Relaxed structures: Bi3Te2S

In Bi3Te2S, one Te atom in 12 (6-fold site) was replaced by Cl or Br. All runs used one cell of 36 atoms, in which the atoms and the lattice relaxed.

Bi3Te2S (P-3m1), relaxed in r2SCAN+D3(BJ)-ATM:
{"group": "P-3m1", "cell": {"a": 4.327, "c": 23.93}, "sites": [["Bi", "2c", 0, 0, 0.1035], ["Bi", "2d", "1/3", "2/3", 0.2767], ["Bi", "2d", "1/3", "2/3", 0.5354], ["S", "2d", "1/3", "2/3", 0.0525], ["Te", "2c", 0, 0, 0.3506], ["Te", "2d", "1/3", "2/3", 0.8092]]}

Cl substituting for Te (6-fold site) in Bi3Te2S (P-3m1), 1 in 12, spin-polarized, relaxed in r2SCAN+D3(BJ):
{"group": "P31m", "cell": {"a": 7.506, "c": 23.686}, "sites": [["Bi", "1a", 0, 0, 0.2769], ["Bi", "1a", 0, 0, 0.5362], ["Bi", "2b", "1/3", "2/3", 0.2766], ["Bi", "2b", "1/3", "2/3", 0.5362], ["Bi", "3c", 0, 0.3332, 0.1027], ["Bi", "3c", 0, 0.3378, 0.8966], ["Bi", "3c", 0, 0.6661, 0.7237], ["Bi", "3c", 0, 0.6665, 0.4648], ["Cl", "1a", 0, 0, 0.8106], ["S", "1a", 0, 0, 0.0503], ["S", "2b", "1/3", "2/3", 0.052], ["S", "3c", 0, 0.6541, 0.9463], ["Te", "2b", "1/3", "2/3", 0.8088], ["Te", "3c", 0, 0.3335, 0.3511], ["Te", "3c", 0, 0.3385, 0.6505], ["Te", "3c", 0, 0.6667, 0.1905]]}

Cl substituting for Te (6-fold site) in Bi3Te2S (P-3m1), 1 in 12, spin-polarized, relaxed in rVV10:
{"group": "P31m", "cell": {"a": 7.661, "c": 23.574}, "sites": [["Bi", "1a", 0, 0, 0.4626], ["Bi", "1a", 0, 0, 0.7222], ["Bi", "2b", "1/3", "2/3", 0.4627], ["Bi", "2b", "1/3", "2/3", 0.7224], ["Bi", "3c", 0, 0.3327, 0.2772], ["Bi", "3c", 0, 0.3332, 0.536], ["Bi", "3c", 0, 0.6627, 0.1012], ["Bi", "3c", 0, 0.667, 0.9], ["Cl", "1a", 0, 0, 0.1884], ["S", "1a", 0, 0, 0.9535], ["S", "2b", "1/3", "2/3", 0.9516], ["S", "3c", 0, 0.3448, 0.0504], ["Te", "2b", "1/3", "2/3", 0.1906], ["Te", "3c", 0, 0.3334, 0.81], ["Te", "3c", 0, 0.6606, 0.3522], ["Te", "3c", 0, 0.6666, 0.646]]}

Cl substituting for Te (6-fold site) in Bi3Te2S (P-3m1), 1 in 12, spin-polarized, relaxed in r2SCAN+D3(BJ)-ATM:
{"group": "P31m", "cell": {"a": 7.512, "c": 23.812}, "sites": [["Bi", "1a", 0, 0, 0.464], ["Bi", "1a", 0, 0, 0.7233], ["Bi", "2b", "1/3", "2/3", 0.464], ["Bi", "2b", "1/3", "2/3", 0.7236], ["Bi", "3c", 0, 0.3335, 0.535], ["Bi", "3c", 0, 0.3341, 0.2761], ["Bi", "3c", 0, 0.6619, 0.1038], ["Bi", "3c", 0, 0.6668, 0.8968], ["Cl", "1a", 0, 0, 0.1896], ["S", "1a", 0, 0, 0.949], ["S", "2b", "1/3", "2/3", 0.9473], ["S", "3c", 0, 0.346, 0.0544], ["Te", "2b", "1/3", "2/3", 0.1913], ["Te", "3c", 0, 0.3334, 0.8094], ["Te", "3c", 0, 0.6617, 0.3489], ["Te", "3c", 0, 0.6665, 0.6495]]}

Br substituting for Te (6-fold site) in Bi3Te2S (P-3m1), 1 in 12, relaxed in r2SCAN+D3(BJ):
{"group": "P31m", "cell": {"a": 7.519, "c": 23.689}, "sites": [["Bi", "1a", 0, 0, 0.2771], ["Bi", "1a", 0, 0, 0.535], ["Bi", "2b", "1/3", "2/3", 0.2769], ["Bi", "2b", "1/3", "2/3", 0.5354], ["Bi", "3c", 0, 0.3332, 0.1034], ["Bi", "3c", 0, 0.3419, 0.8981], ["Bi", "3c", 0, 0.6613, 0.722], ["Bi", "3c", 0, 0.666, 0.4641], ["Br", "1a", 0, 0, 0.8098], ["S", "1a", 0, 0, 0.0514], ["S", "2b", "1/3", "2/3", 0.0528], ["S", "3c", 0, 0.6579, 0.9474], ["Te", "2b", "1/3", "2/3", 0.8089], ["Te", "3c", 0, 0.3335, 0.3513], ["Te", "3c", 0, 0.3345, 0.6491], ["Te", "3c", 0, 0.6668, 0.191]]}

Br substituting for Te (6-fold site) in Bi3Te2S (P-3m1), 1 in 12, relaxed in rVV10:
{"group": "P31m", "cell": {"a": 7.671, "c": 23.639}, "sites": [["Bi", "1a", 0, 0, 0.464], ["Bi", "1a", 0, 0, 0.7221], ["Bi", "2b", "1/3", "2/3", 0.4636], ["Bi", "2b", "1/3", "2/3", 0.7222], ["Bi", "3c", 0, 0.3337, 0.5367], ["Bi", "3c", 0, 0.3378, 0.2791], ["Bi", "3c", 0, 0.6582, 0.0996], ["Bi", "3c", 0, 0.667, 0.8992], ["Br", "1a", 0, 0, 0.1893], ["S", "1a", 0, 0, 0.952], ["S", "2b", "1/3", "2/3", 0.9505], ["S", "3c", 0, 0.3409, 0.0492], ["Te", "2b", "1/3", "2/3", 0.1902], ["Te", "3c", 0, 0.3334, 0.8096], ["Te", "3c", 0, 0.6648, 0.3535], ["Te", "3c", 0, 0.6667, 0.6462]]}

Br substituting for Te (6-fold site) in Bi3Te2S (P-3m1), 1 in 12, relaxed in r2SCAN+D3(BJ)-ATM:
{"group": "P31m", "cell": {"a": 7.526, "c": 23.822}, "sites": [["Bi", "1a", 0, 0, 0.2769], ["Bi", "1a", 0, 0, 0.5349], ["Bi", "2b", "1/3", "2/3", 0.2767], ["Bi", "2b", "1/3", "2/3", 0.5353], ["Bi", "3c", 0, 0.3333, 0.1038], ["Bi", "3c", 0, 0.3419, 0.8976], ["Bi", "3c", 0, 0.6612, 0.7224], ["Bi", "3c", 0, 0.666, 0.4644], ["Br", "1a", 0, 0, 0.8094], ["S", "1a", 0, 0, 0.0521], ["S", "2b", "1/3", "2/3", 0.0534], ["S", "3c", 0, 0.6577, 0.9466], ["Te", "2b", "1/3", "2/3", 0.8088], ["Te", "3c", 0, 0.3335, 0.3506], ["Te", "3c", 0, 0.3344, 0.6498], ["Te", "3c", 0, 0.6668, 0.191]]}
